Ba3TaSe6 (C2/m)

Ba3TaSe6 was derived from Ba3TaO6 (C2/m) by replacing O by Se.

VASP relaxed the cell in r2SCAN, with PBE PAW potentials (Se, Ba_sv_GW, Ta_pv), a 520 eV cutoff, Gaussian smearing of 0.1 eV. That geometry also served for the hybrid HSE06 (VASP). A copy was also relaxed with PBEsol (VASP).

Computing times, on virtual CPUs of a shared Intel Xeon server
Method | k-points | One run
r2SCAN (VASP) | 6×6×5 | not given
r2SCAN (GPAW) | 6×6×5 | 14 min on 8 CPUs
PBEsol (VASP) | 6×6×5 | not given
TM (VASP) | 6×6×5 | not given
TPSS (VASP) | 6×6×5 | not given
HSE06 (VASP) | 6×6×6 | not given
One run is the wall time to compute the 10-atom cell from scratch, at fixed geometry with those k-points, plus any analysis of its bands, orbitals and charges, which differs between methods. HSE06 (VASP) takes its exact exchange from every second k-point along each axis.

The cell's proportions changed by 23% as it relaxed. HSE06 tends to make a metal's bands too wide and its moments too large, so a GGA is often nearer to measurement. The density of states is a broadened average over interpolated bands, and can be 20% or more from the value at the Fermi level itself.

Property | r2SCAN | HSE06 | PBEsol
Formation energy (eV/atom) | −1.586 | n/a | −1.349
Volume per atom (Å³) | 32.22 | n/a | 30.50
Density of states at E_F (states/eV per atom) | 0.68 | 0.34 | 0.35

It has no band gap in r2SCAN, and the states at the Fermi level are mainly Se p. It has none in HSE06 either. The machine-learned potential MACE-MPA-0 has no result, as it relaxes the crystal to another structure.

The crystal is monoclinic (C2/m). Its primitive cell in POSCAR format:
Ba3TaSe6
1.0
6.4637 -3.5346 -0.0802
6.4637 3.5346 -0.0802
-4.2813 0 7.1045
Se Ba Ta
6 3 1
Direct
0.286 0.286 0.1838
0.714 0.714 0.8162
0.8145 0.3237 0.3515
0.1855 0.6763 0.6485
0.6763 0.1855 0.6485
0.3237 0.8145 0.3515
0 0 0
0.2255 0.2255 0.7308
0.7745 0.7745 0.2692
0.5 0.5 0.5